Crystal record: Nb4B2SnO (P-6m2)

Nb4B2SnO was modelled from Nb4B2SnS (P-6m2) by replacing S by O.

The DFT code relaxed the cell in r2SCAN, with the DFT code's soft PAW datasets, plane waves to 500 eV, Gaussian smearing of 0.1 eV. A copy was also relaxed with the hybrid HSE06, PBEsol and the machine-learned potential MACE-MPA-0.

Computing times, on virtual CPUs of a shared AMD EPYC server
Method | k-points | One run
r2SCAN | 12×12×3 | 46 s on 1 CPU
PBEsol | 12×12×3 | 21 s on 1 CPU
r2SCAN (second run) | 12×12×3 | 67 s on 1 CPU
HSE06 | 10×10×3 | 39 s on 4 CPUs
MACE-MPA-0 | n/a | under 1 s on 1 CPU
One run is the wall time to compute the 8-atom cell from scratch, at fixed geometry with those k-points, plus any analysis of its bands, orbitals and charges, which differs between methods.

HSE06 tends to make a metal's bands too wide and its moments too large, so a GGA is often nearer to measurement. The density of states is a broadened average over interpolated bands, and can be 20% or more from the value at the Fermi level itself.

Formation energy (eV/atom): r2SCAN gives −0.865, HSE06 gives −0.862, PBEsol gives −0.837, MACE-MPA-0 gives −0.720
Volume per atom (Å³): r2SCAN gives 14.18, HSE06 gives 13.96, PBEsol gives 13.88, MACE-MPA-0 gives 14.03
Bulk modulus (GPa): HSE06 gives 194, PBEsol gives 189
Density of states at E_F (states/eV per atom): r2SCAN gives 0.42, HSE06 gives 0.36, PBEsol gives 0.45
Shear modulus (GPa): PBEsol gives 83
Debye temperature from elasticity (K): PBEsol gives 450
Highest phonon at Γ (cm⁻¹): r2SCAN gives 695, HSE06 gives 715, PBEsol gives 705, MACE-MPA-0 gives 452

It has no band gap in r2SCAN, and the states at the Fermi level are mainly Nb d. It has none in HSE06 either.

At 0 K, r2SCAN finds no imaginary vibration at the zone centre, though MACE-MPA-0 finds almost no stiffness against one strain.

The crystal is hexagonal (P-6m2). Its primitive cell in fractional coordinates:
a, b, c = 3.234, 3.234, 12.527 Å; α, β, γ = 90°, 90°, 120°
B 0.6667 0.3333 0.2833
B 0.6667 0.3333 0.7167
O 0.3333 0.6667 0.5
Nb 0 0 0.3798
Nb 0 0 0.6202
Nb 0.3333 0.6667 0.1879
Nb 0.3333 0.6667 0.8121
Sn 0 0 0